Relaxed structures: Mg2SiGeO6

One point defect at a time was put into Mg2SiGeO6: O vacancy (site 6 of 6); F interstitial. The perfect cell has 30 atoms. Its lattice was held, and the atoms relaxed.

A neutral O vacancy (site 6 of 6) in Mg2SiGeO6 (Cm), 30-atom cell, relaxed in PBEsol (VASP):
29
Lattice="1.2453 -2.9657 -5.5587 6.3147 1.4829 0.1938 -1.2453 -5.9314 5.5587" pbc="T T T"
O 3.101 -2.967 -4.988
Si 6.121 -1.486 -4.249
O 6.973 -2.932 -3.979
O 4.942 -1.473 -3.083
O 2.736 -2.95 -2.258
Mg 4.748 -3.02 -1.691
Mg 4.722 0.041 -1.651
Mg 4.704 -5.93 -1.641
O 0.465 -4.439 -1.42
O 0.46 -1.488 -1.425
Ge 1.427 -5.935 -1.09
Ge 1.441 -2.965 -1.083
O 4.484 -7.424 -0.261
O 4.499 -4.432 -0.284
O 1.836 -5.935 0.567
O 1.864 -2.96 0.568
Si 4.805 -1.484 1.139
Si 4.868 -4.438 1.292
O 5.707 -5.927 1.561
O 5.728 -2.995 1.568
Mg 1.602 -4.448 1.846
Mg 1.644 -7.412 1.854
Mg 1.621 -1.485 1.855
O 3.678 -4.454 2.428
O 3.702 -1.492 2.411
O 1.483 -5.947 3.306
O 1.462 -2.967 3.281
O -0.782 -4.455 4.132
Ge 0.183 -5.931 4.477

A neutral F interstitial in Mg2SiGeO6 (Cm), 30-atom cell, spin-polarized, relaxed in PBEsol (VASP):
31
Lattice="1.2453 -2.9657 -5.5587 6.3147 1.4829 0.1938 -1.2453 -5.9314 5.5587" pbc="T T T"
O 3.113 -2.9 -4.992
Si 6.054 -1.411 -4.32
O 6.976 -2.745 -3.983
O 4.882 -1.412 -3.173
O 2.71 -2.964 -2.29
Mg 4.801 -5.884 -1.723
Mg 4.76 -2.926 -1.7
Mg 4.725 0.051 -1.669
O 0.548 -4.449 -1.505
O 0.512 -1.423 -1.475
Ge 1.521 -5.89 -1.122
Ge 1.422 -2.925 -1.054
O 4.502 -4.428 -0.364
O 4.478 -7.347 -0.345
O 4.75 -1.422 -0.33
F 2.707 -2.444 0.206
O 1.87 -5.864 0.55
O 0.663 -3.099 0.679
Si 4.789 -4.489 1.215
Si 5.2 -1.416 1.245
O 5.674 -5.898 1.516
O 5.633 -3.125 1.67
Mg 1.734 -1.437 1.819
Mg 1.604 -7.382 1.854
Mg 1.57 -4.464 1.894
O 3.602 -4.448 2.346
O 3.918 -1.42 2.362
O 1.552 -2.927 3.234
O 1.493 -5.92 3.285
O -0.71 -4.398 4.118
Ge 0.222 -5.891 4.474
